Computed properties of Ti2TaRh (Ama2)

This crystal was derived from Ti2TaIr (Ama2) by replacing Ir by Rh.

Structure relaxed by r2SCAN in the program VASP. Also run on that structure: the hybrid HSE06 (VASP). Relaxed separately: PBEsol (VASP) and the machine-learned potential SevenNet-0.

Computing times, on virtual CPUs of a shared AMD EPYC server
Method | k-points | One run
r2SCAN (VASP) | 7×7×7 | not given
r2SCAN (GPAW) | 7×7×7 | 2.8 min on 8 CPUs
PBEsol (VASP) | 7×7×7 | not given
MGGAC (VASP) | 7×7×7 | not given
LAK (VASP) | 7×7×7 | not given
HSE06 (VASP) | 6×6×6 | not given
SevenNet-0 | n/a | under 1 s on 1 CPU
One run is the wall time to compute the 8-atom cell from scratch, at fixed geometry with those k-points, plus any analysis of its bands, orbitals and charges, which differs between methods. HSE06 (VASP) takes its exact exchange from every second k-point along each axis.

HSE06 tends to make a metal's bands too wide and its moments too large, so a GGA is often nearer to measurement. The density of states is a broadened average over interpolated bands, and can be 20% or more from the value at the Fermi level itself.

The crystal is orthorhombic (Ama2). Its primitive cell in extended XYZ format, in Å:
8
Lattice="5.0416 0 0 0 3.575 3.5659 0 -3.575 3.5659" pbc="T T T"
Ti 0 0 7.127
Ti 2.521 0 7.127
Ti 1.26 0.885 2.649
Ti 3.781 -0.885 2.649
Ta 1.26 -0.9 4.426
Ta 3.781 0.9 4.426
Rh 1.26 1.766 5.333
Rh 3.781 -1.766 5.333

Formation energy (eV/atom): r2SCAN gives −0.421, PBEsol gives −0.412, SevenNet-0 gives −0.447
Volume per atom (Å³): r2SCAN gives 16.07, PBEsol gives 15.65, SevenNet-0 gives 16.23
Bulk modulus (GPa): SevenNet-0 gives 188
Density of states at E_F (states/eV per atom): r2SCAN gives 1.02, HSE06 gives 0.63, PBEsol gives 1.08

It has no band gap in r2SCAN. It has none in HSE06 either.

At 0 K, SevenNet-0 finds no imaginary vibration in a supercell of 64 atoms.